Relaxed structures: In2NP

In In2NP, a fraction x of the In atoms was replaced by Al. Every composition used one cell of 16 atoms with 8 of these sites, and the atoms and the lattice relaxed.

AlIn3N2P2 (Cm), relaxed in PBE (VASP):
{"group": "Cm", "cell": {"a": 12.511, "b": 7.449, "c": 9.071, "beta": 133.6}, "sites": [["Al", "2a", 0.3741, 0, 0.707], ["Al", "2a", 0.4045, 0, 0.2857], ["In", "2a", 0.3544, 0.5, 0.6972], ["In", "2a", 0.4241, 0.5, 0.3122], ["In", "4b", 0.0525, 0.2543, 0.1404], ["In", "4b", 0.1617, 0.2478, 0.8592], ["N", "4b", 0.3884, 0.2273, 0.1656], ["N", "4b", 0.4732, 0.2291, 0.8339], ["P", "2a", 0.1286, 0.5, 0.6471], ["P", "2a", 0.1677, 0, 0.6764], ["P", "2a", 0.2363, 0.5, 0.336], ["P", "2a", 0.2385, 0, 0.3403]]}
